Relaxed structures: BiSb5Se3Te6

Sheets with different numbers of (001) layers were taken from layered BiSb5Se3Te6, stacked as in the bulk. Indices refer to the conventional cell of the ordered crystal (Cm). On the hexagonal axes of the simpler crystal in which Sb and Bi aren't told apart, (001) is of the type {0001}. Each sheet stands free in vacuum, and its atoms and in-plane lattice relaxed.

BiSb5Se3Te6 (Cm), relaxed in r2SCAN+rVV10:
{"group": "Cm", "cell": {"a": 21.932, "b": 4.216, "c": 11.274, "beta": 115.6}, "sites": [["Bi", "2a", 0.0953, 0.5, 0.6771], ["Sb", "2a", 0.072, 0, 0.3233], ["Sb", "2a", 0.2391, 0.5, 0.3232], ["Sb", "2a", 0.2613, 0, 0.6755], ["Sb", "2a", 0.4049, 0, 0.3233], ["Sb", "2a", 0.427, 0.5, 0.6764], ["Se", "2a", 0.1666, 0.5, 0.4981], ["Se", "2a", 0.3328, 0, 0.499], ["Se", "2a", 0.4994, 0.5, 0.4976], ["Te", "2a", 0.0183, 0.5, 0.8484], ["Te", "2a", 0.1456, 0, 0.1534], ["Te", "2a", 0.1928, 0, 0.8519], ["Te", "2a", 0.3125, 0.5, 0.1541], ["Te", "2a", 0.3542, 0.5, 0.8444], ["Te", "2a", 0.4783, 0, 0.1544]]}

BiSb5Se3Te6 (Cm), relaxed in rVV10:
{"group": "Cm", "cell": {"a": 22.43, "b": 4.313, "c": 11.24, "beta": 116.33}, "sites": [["Bi", "2a", 0.0962, 0.5, 0.6815], ["Sb", "2a", 0.0707, 0, 0.3178], ["Sb", "2a", 0.2377, 0.5, 0.3177], ["Sb", "2a", 0.2627, 0, 0.6812], ["Sb", "2a", 0.4036, 0, 0.3183], ["Sb", "2a", 0.4284, 0.5, 0.682], ["Se", "2a", 0.1668, 0.5, 0.4982], ["Se", "2a", 0.3329, 0, 0.499], ["Se", "2a", 0.4994, 0.5, 0.4981], ["Te", "2a", 0.021, 0.5, 0.8575], ["Te", "2a", 0.1432, 0, 0.1437], ["Te", "2a", 0.1943, 0, 0.8606], ["Te", "2a", 0.3104, 0.5, 0.1451], ["Te", "2a", 0.3565, 0.5, 0.8542], ["Te", "2a", 0.4762, 0, 0.1452]]}

A sheet of BiSb5Se3Te6 (Cm), 1 layer, relaxed in r2SCAN+rVV10:
15
Lattice="11.1342 -0.0085 0 -0.7954 4.1232 0 0 0 20.2155" pbc="T T F"
Te 4.773 0.914 6.55
Te 0.793 2.292 6.559
Te 7.943 3.659 6.565
Sb 7.141 1.364 8.286
Sb 3.186 2.746 8.268
Sb 10.334 4.113 8.282
Se 2.388 0.458 10.058
Se 9.539 1.825 10.073
Se 5.562 3.202 10.073
Sb 4.796 0.92 11.891
Bi 0.789 2.29 11.9
Sb 7.956 3.663 11.885
Te 7.16 1.369 13.597
Te 3.264 2.761 13.641
Te 10.257 4.098 13.678

A sheet of BiSb5Se3Te6 (Cm), 1 layer, relaxed in rVV10:
15
Lattice="11.3287 -0.0103 0 -0.8098 4.1978 0 0 0 20.2155" pbc="T T F"
Te 4.854 0.93 6.475
Te 0.804 2.334 6.484
Te 8.081 3.724 6.488
Sb 7.265 1.388 8.24
Sb 3.239 2.794 8.225
Sb 10.512 4.185 8.237
Se 2.431 0.466 10.062
Se 9.705 1.856 10.074
Se 5.659 3.259 10.072
Sb 4.879 0.936 11.935
Bi 0.805 2.332 11.943
Sb 8.095 3.728 11.931
Te 7.286 1.393 13.674
Te 3.317 2.809 13.715
Te 10.443 4.172 13.751

A sheet of BiSb5Se3Te6 (Cm), 2 layers, relaxed in r2SCAN+rVV10:
30
Lattice="11.1476 -0.0073 0 -0.7959 4.1321 0 0 0 30.2885" pbc="T T F"
Te 4.773 0.93 6.491
Te 0.786 2.31 6.506
Te 7.945 3.681 6.512
Sb 11.138 0.006 8.222
Sb 7.144 1.384 8.226
Sb 3.187 2.768 8.204
Se 2.39 0.473 9.991
Se 9.539 1.842 10.01
Se 5.561 3.223 10.013
Sb 4.795 0.938 11.821
Bi 0.787 2.311 11.82
Sb 7.957 3.687 11.813
Te 7.163 1.388 13.534
Te 3.254 2.781 13.574
Te 10.272 4.124 13.603
Te 2.382 0.444 16.692
Te 9.55 1.816 16.702
Te 5.587 3.201 16.704
Sb 4.777 0.899 18.425
Sb 0.784 2.276 18.424
Sb 7.972 3.653 18.428
Se 7.165 1.36 20.2
Se 3.187 2.74 20.206
Se -0.788 4.121 20.207
Sb 2.396 0.448 22.018
Sb 9.584 1.823 22.024
Bi 5.568 3.196 22.037
Te 0.804 2.283 23.722
Te 4.699 0.886 23.81
Te 8.053 3.671 23.767

A sheet of BiSb5Se3Te6 (Cm), 2 layers, relaxed in rVV10:
30
Lattice="11.3707 -0.0087 0 -0.8123 4.2148 0 0 0 30.2885" pbc="T T F"
Te 4.871 0.945 6.444
Te 0.803 2.353 6.459
Te 8.108 3.75 6.464
Sb 11.362 0.002 8.2
Sb 7.291 1.408 8.204
Sb 3.253 2.82 8.183
Se 2.442 0.479 10.018
Se 9.728 1.873 10.035
Se 5.673 3.282 10.038
Sb 4.891 0.952 11.887
Bi 0.806 2.353 11.878
Sb 8.117 3.755 11.88
Te 7.307 1.411 13.634
Te 3.309 2.83 13.667
Te 10.489 4.203 13.692
Te 2.431 0.457 16.594
Te 9.737 1.855 16.611
Te 5.699 3.268 16.609
Sb 4.87 0.921 18.359
Sb 0.799 2.326 18.357
Sb 8.127 3.729 18.368
Se 7.307 1.391 20.183
Se 3.25 2.799 20.182
Se -0.804 4.208 20.181
Sb 2.441 0.459 22.038
Sb 9.77 1.861 22.044
Bi 5.677 3.263 22.059
Te 0.817 2.332 23.769
Te 8.208 3.746 23.812
Te 4.794 0.907 23.856
